Relaxed structures: In3GaAl2As6

One point defect at a time was put into In3GaAl2As6: Al vacancy (site 1 of 2); Al-on-In antisite (site 1 of 3). The perfect cell has 36 atoms. Its lattice was held, and the atoms relaxed.

In3GaAl2As6 (Cm), relaxed in r2SCAN:
{"group": "Cm", "cell": {"a": 13.805, "b": 4.157, "c": 11.791, "beta": 115.27}, "sites": [["Al", "2a", 0.3343, 0.5, 0.7871], ["Al", "2a", 0.4981, 0, 0.6235], ["As", "2a", 0.1682, 0.5, 0.8167], ["As", "2a", 0.1725, 0.5, 0.3333], ["As", "2a", 0.3317, 0, 0.1794], ["As", "2a", 0.3436, 0, 0.6773], ["As", "2a", 0.4913, 0.5, 0.9881], ["As", "2a", 0.4928, 0.5, 0.5038], ["Ga", "2a", 0.3345, 0.5, 0.2978], ["In", "2a", 0.1675, 0, 0.9538], ["In", "2a", 0.1684, 0, 0.4649], ["In", "2a", 0.4972, 0, 0.1244]]}

A neutral Al vacancy (site 1 of 2) in In3GaAl2As6 (Cm), 36-atom cell, spin-polarized, relaxed in r2SCAN:
35
Lattice="6.9026 6.2354 -0.0041 -6.9026 6.2354 0.0041 -5.0263 0 10.6658" pbc="T T T"
As 0.033 4.155 0.125
As -6.839 6.235 0.133
As 0.033 8.316 0.125
In -2.578 4.213 0.545
In 4.349 6.235 0.477
In -2.578 8.258 0.545
As 3.648 4.167 1.954
As 3.648 8.304 1.954
As -3.178 6.235 2.108
Al 1.188 4.144 2.276
Al -5.632 6.235 2.276
Al 1.188 8.327 2.276
As 0.53 2.063 3.443
As 0.548 6.235 3.446
As 0.53 10.408 3.443
Al -1.878 2.088 4.033
Al -1.878 10.383 4.033
As -2.361 4.184 5.236
As -2.361 8.287 5.236
As -9.306 6.235 5.312
In -4.953 4.158 5.681
In 1.875 6.235 5.705
In -4.953 8.312 5.681
As 1.166 4.148 7.106
As -5.725 6.235 7.091
As 1.166 8.323 7.106
Ga -1.264 4.154 7.438
Ga -1.264 8.317 7.438
Ga -8.144 6.235 7.496
As -1.798 6.235 8.729
As -8.704 4.161 8.762
As -8.704 8.31 8.762
In -4.366 2.08 9.335
In -4.369 6.235 9.33
In -4.366 10.391 9.335

A neutral Al vacancy (site 1 of 2) in In3GaAl2As6 (Cm), 36-atom cell, spin-polarized, relaxed in PBEsol (doubtful):
35
Lattice="6.8865 6.2252 -0.0022 -6.8865 6.2252 0.0022 -5.0118 0 10.6315" pbc="T T T"
As 0.03 4.155 0.141
As -6.805 6.225 0.128
As 0.03 8.295 0.141
In 4.353 6.225 0.474
In -2.581 4.225 0.565
In -2.581 8.226 0.565
As 3.628 4.165 1.951
As 3.628 8.286 1.951
As -3.109 6.225 2.209
Al 1.164 4.215 2.324
Al -5.58 6.225 2.269
Al 1.164 8.236 2.324
As 0.544 2.07 3.421
As 0.544 10.381 3.421
As 0.263 6.225 3.503
Al -1.866 2.092 4.016
Al -1.866 10.359 4.016
As -2.326 4.242 5.165
As -2.326 8.209 5.165
As -9.291 6.225 5.287
In -4.922 4.153 5.649
In 1.85 6.225 5.59
In -4.922 8.297 5.649
As 1.191 4.156 7.066
As -5.703 6.225 7.06
As 1.191 8.294 7.066
Ga -1.244 4.149 7.39
Ga -1.244 8.301 7.39
Ga -8.13 6.225 7.47
As -8.666 4.147 8.733
As -1.782 6.225 8.694
As -8.666 8.303 8.733
In -4.343 2.086 9.307
In -4.354 6.225 9.302
In -4.343 10.365 9.307

A neutral Al-on-In antisite (site 1 of 3) in In3GaAl2As6 (Cm), 36-atom cell, relaxed in r2SCAN:
36
Lattice="6.9026 6.2354 -0.0041 -6.9026 6.2354 0.0041 -5.0263 0 10.6658" pbc="T T T"
As 0.108 4.265 0.055
As -6.865 6.235 0.121
As 0.108 8.205 0.055
In -2.509 4.174 0.477
In 4.325 6.235 0.471
In -2.509 8.297 0.477
As -3.223 2.092 1.944
As -3.243 6.235 1.95
As -3.223 10.379 1.944
Al 1.229 4.167 2.24
Al 1.229 8.304 2.24
Al -5.694 6.235 2.266
As 0.545 2.085 3.438
As 0.551 6.235 3.442
As 0.545 10.385 3.438
Al -1.86 2.079 4.014
Al -1.866 6.235 4.014
Al -1.86 10.392 4.014
As -2.406 4.156 5.293
As -9.27 6.235 5.309
As -2.406 8.315 5.293
In -5.028 4.164 5.74
In 1.903 6.235 5.714
In -5.028 8.307 5.74
As 1.142 4.17 7.12
As 1.142 8.301 7.12
As -5.662 6.235 7.232
Ga -1.283 4.173 7.502
Ga -8.11 6.235 7.512
Ga -1.283 8.298 7.502
As -8.708 4.158 8.757
As -1.946 6.235 8.775
As -8.708 8.313 8.757
In -4.37 2.099 9.342
Al -4.367 6.235 9.346
In -4.37 10.372 9.342

A neutral Al-on-In antisite (site 1 of 3) in In3GaAl2As6 (Cm), 36-atom cell, relaxed in PBEsol:
36
Lattice="6.8865 6.2252 -0.0022 -6.8865 6.2252 0.0022 -5.0118 0 10.6315" pbc="T T T"
As 0.104 4.256 0.052
As -6.853 6.225 0.114
As 0.104 8.195 0.052
In -2.502 4.167 0.474
In 4.314 6.225 0.47
In -2.502 8.284 0.474
As -3.211 2.089 1.932
As -3.232 6.225 1.938
As -3.211 10.361 1.932
Al 1.228 4.159 2.234
Al 1.228 8.291 2.234
Al -5.68 6.225 2.257
As 0.547 2.082 3.43
As 0.553 6.225 3.433
As 0.547 10.369 3.43
Al -1.856 2.076 4.004
Al -1.861 6.225 4.003
Al -1.856 10.375 4.004
As -2.402 4.149 5.279
As -9.251 6.225 5.294
As -2.402 8.302 5.279
In -5.014 4.156 5.72
In 1.9 6.225 5.697
In -5.014 8.294 5.72
As 1.143 4.162 7.097
As 1.143 8.288 7.097
As -5.649 6.225 7.202
Ga -1.278 4.167 7.483
Ga -8.091 6.225 7.489
Ga -1.278 8.284 7.483
As -8.685 4.151 8.73
As -1.935 6.225 8.748
As -8.685 8.299 8.73
In -4.357 2.095 9.312
Al -4.355 6.225 9.312
In -4.357 10.355 9.312
